Relaxed structures: KAl2NbO6

One point defect at a time was put into KAl2NbO6: O vacancy (site 2 of 3); Nb vacancy. The perfect cell has 40 atoms. Its lattice was held, and the atoms relaxed.

KAl2NbO6 (C2/c), relaxed in r2SCAN:
{"group": "C2/c", "cell": {"a": 8.795, "b": 11.549, "c": 6.143, "beta": 113.15}, "sites": [["Al", "8f", 0.1218, 0.4318, 0.6589], ["K", "4e", 0, 0.1024, 0.75], ["Nb", "4e", 0, 0.2028, 0.25], ["O", "8f", 0.0809, 0.2858, 0.5288], ["O", "8f", 0.116, 0.4596, 0.9464], ["O", "8f", 0.152, 0.0992, 0.2247]]}

A neutral O vacancy (site 2 of 3) in KAl2NbO6 (C2/c), 40-atom cell, relaxed in r2SCAN:
39
Lattice="2.0003 -5.7745 5.6419 2.0003 5.7745 5.6419 -8.7951 0 0.0274" pbc="T T T"
Al -3.754 -0.767 0.994
O -8.084 -1.116 1.287
K -0.822 1.185 1.352
O -2.068 -1.202 1.655
Al -6.411 -0.789 1.914
O -6.235 -2.434 2.679
O -4.937 2.467 3.011
O -6.717 0.459 3.12
Al -4.84 0.713 3.648
O -0.341 1.197 4.063
Nb -6.179 -3.435 4.246
Nb -1.772 2.357 4.233
K -1.577 -1.167 4.331
O -3.137 1.113 4.345
Al 1.354 0.801 4.732
O -5.619 0.443 5.321
O -1.232 -5.34 5.369
O -2.99 -3.29 5.501
O 1.37 2.466 5.511
O -6.181 -2.493 5.825
O -1.786 3.326 5.803
O 0.852 -0.455 5.93
O -3.558 5.351 6.024
Al -6.101 -0.798 6.542
O -1.609 -1.104 6.952
K -3.115 1.19 7.01
Nb -2.979 -2.34 7.084
Nb 1.352 3.413 7.087
O -4.405 -1.176 7.211
Al 0.115 -0.767 7.574
O 1.957 -0.464 8.143
O 0.147 -2.452 8.303
O 1.478 2.462 8.657
O -0.319 0.479 8.794
Al 1.507 0.765 9.374
O -2.77 1.158 9.746
K -4.206 -1.205 9.894
O 3.232 1.124 9.999
Al -1.061 0.805 10.415

A neutral O vacancy (site 2 of 3) in KAl2NbO6 (C2/c), 40-atom cell, relaxed in PBEsol:
39
Lattice="1.9951 -5.7623 5.6444 1.9951 5.7623 5.6444 -8.8096 0 0.0408" pbc="T T T"
Al -3.766 -0.767 1.005
O -8.102 -1.112 1.296
K -0.832 1.187 1.35
O -2.076 -1.195 1.674
Al -6.424 -0.787 1.925
O -6.245 -2.434 2.697
O -4.942 2.47 3.018
O -6.735 0.473 3.127
Al -4.856 0.71 3.655
O -0.352 1.189 4.063
Nb -1.783 2.344 4.238
Nb -6.193 -3.436 4.26
K -1.578 -1.168 4.345
O -3.147 1.1 4.355
Al 1.349 0.8 4.734
O -5.637 0.449 5.336
O -1.242 -5.318 5.385
O -3.009 -3.269 5.511
O 1.355 2.468 5.519
O -6.191 -2.501 5.841
O -1.793 3.311 5.808
O 0.845 -0.468 5.929
O -3.574 5.334 6.031
Al -6.122 -0.8 6.558
O -1.624 -1.092 6.957
K -3.144 1.193 7.013
Nb -2.995 -2.326 7.095
Nb 1.34 3.411 7.095
O -4.422 -1.166 7.232
Al 0.106 -0.766 7.581
O 1.946 -0.474 8.152
O 0.127 -2.458 8.309
O 1.477 2.466 8.666
O -0.328 0.489 8.801
Al 1.496 0.763 9.384
O -2.788 1.15 9.751
K -4.223 -1.21 9.914
O 3.227 1.112 10.009
Al -1.076 0.807 10.427

A neutral Nb vacancy in KAl2NbO6 (C2/c), 40-atom cell, spin-polarized, relaxed in r2SCAN (second run):
{"group": "C2", "cell": {"a": 11.972, "b": 11.549, "c": 8.795, "beta": 109.35}, "sites": [["Al", "4c", 0.0397, 0.558, 0.1623], ["Al", "4c", 0.0543, 0.062, 0.6666], ["Al", "4c", 0.2102, 0.703, 0.0692], ["Al", "4c", 0.2132, 0.1816, 0.5647], ["K", "2a", 0, 0.2259, 0], ["K", "2b", 0, 0.7424, 0.5], ["K", "4c", 0.227, 0.482, 0.6998], ["Nb", "2a", 0, 0.927, 0], ["Nb", "4c", 0.2335, 0.3326, 0.2641], ["O", "4c", 0.0035, 0.0282, 0.8398], ["O", "4c", 0.0272, 0.5594, 0.6804], ["O", "4c", 0.0915, 0.4106, 0.1768], ["O", "4c", 0.0938, 0.0852, 0.474], ["O", "4c", 0.1021, 0.5936, 0.9918], ["O", "4c", 0.1331, 0.9222, 0.6946], ["O", "4c", 0.1356, 0.838, 0.0762], ["O", "4c", 0.1462, 0.6499, 0.2926], ["O", "4c", 0.1624, 0.1782, 0.7527], ["O", "4c", 0.2033, 0.3273, 0.4846], ["O", "4c", 0.2275, 0.6892, 0.6093], ["O", "4c", 0.2298, 0.2399, 0.0848]]}
